Relaxed structures: InGaAlP3

In InGaAlP3, every P atom was replaced by As or Sb. Each began in the structure of InGaAlP3, and the atoms and the lattice relaxed within its symmetry.

InGaAlAs3 (Imm2), relaxed in PBEsol (VASP):
{"group": "Imm2", "cell": {"a": 4.103, "b": 4.111, "c": 17.435}, "sites": [["Al", "2a", 0, 0, 0.3371], ["As", "2b", 0, 0.5, 0.259], ["As", "2b", 0, 0.5, 0.5747], ["As", "2b", 0, 0.5, 0.9165], ["Ga", "2a", 0, 0, 0.996], ["In", "2a", 0, 0, 0.6666]]}

InGaAlSb3 (Imm2), relaxed in PBEsol (VASP):
{"group": "Imm2", "cell": {"a": 4.43, "b": 4.437, "c": 18.781}, "sites": [["Al", "2a", 0, 0, 0.3367], ["Ga", "2a", 0, 0, 0.9969], ["In", "2a", 0, 0, 0.6662], ["Sb", "2b", 0, 0.5, 0.257], ["Sb", "2b", 0, 0.5, 0.5759], ["Sb", "2b", 0, 0.5, 0.9173]]}

InGaAlAs3 (Imm2), held on the lattice of InGaAlP3, relaxed in PBEsol (VASP):
{"group": "Imm2", "cell": {"a": 3.948, "b": 3.955, "c": 16.808}, "sites": [["Al", "2a", 0, 0, 0.3373], ["As", "2b", 0, 0.5, 0.2596], ["As", "2b", 0, 0.5, 0.5742], ["As", "2b", 0, 0.5, 0.9166], ["Ga", "2a", 0, 0, 0.9958], ["In", "2a", 0, 0, 0.6666]]}

InGaAlAs3 (Imm2), held on the lattice of InGaAlP3, relaxed in PBE (ABINIT):
{"group": "Imm2", "cell": {"a": 3.993, "b": 3.999, "c": 17.014}, "sites": [["Al", "2a", 0, 0, 0.3373], ["As", "2b", 0, 0.5, 0.2602], ["As", "2b", 0, 0.5, 0.5742], ["As", "2b", 0, 0.5, 0.9159], ["Ga", "2a", 0, 0, 0.9955], ["In", "2a", 0, 0, 0.6669]]}
